Crystal record: LiBC5 (Amm2)

The starting structure is that of LiC6 (P6/mmm), with 1/6 of the C replaced by B in one ordered arrangement.

The geometry is from PBE (Quantum ESPRESSO, 45 Ry cutoff) under symmetry constraints. Values from the machine-learned potential PET-OMat-S follow a separate relaxation.

Computing times, on virtual CPUs of a shared server
Method | k-points | One run
PBE (Quantum ESPRESSO) | 9×9×9 | 66 s on 2 CPUs
PET-OMat-S | n/a | under 1 s on 1 CPU
One run is the wall time to compute the 7-atom cell from scratch, at fixed geometry with those k-points, plus any analysis of its bands, orbitals and charges, which differs between methods.

The density of states is a broadened average over interpolated bands, and can be 20% or more from the value at the Fermi level itself. The formation energy's elemental references include diamond-cubic C.

{"space_group": "Amm2 (No. 38)", "abc_angstrom": [3.859, 7.639, 4.425], "angles": [90, 90, 90], "sites": [["Li", "2a", 0, 0, 0.0068], ["B", "2b", 0.5, 0, 0.6648], ["C", "4e", 0.5, 0.1667, 0.1651], ["C", "4e", 0.5, 0.3281, 0.3393], ["C", "2b", 0.5, 0, 0.3195]]}

Property | PBE | PET-OMat-S
Formation energy (eV/atom) | −0.238 | −0.207
Bulk modulus (GPa) | 133 | 129
Density of states within 0.4 eV of E_F (states/eV per atom) | 0.02 | n/a
Shear modulus (GPa) | 93 | 89

At 0 K, PBE finds no imaginary vibration at the zone centre.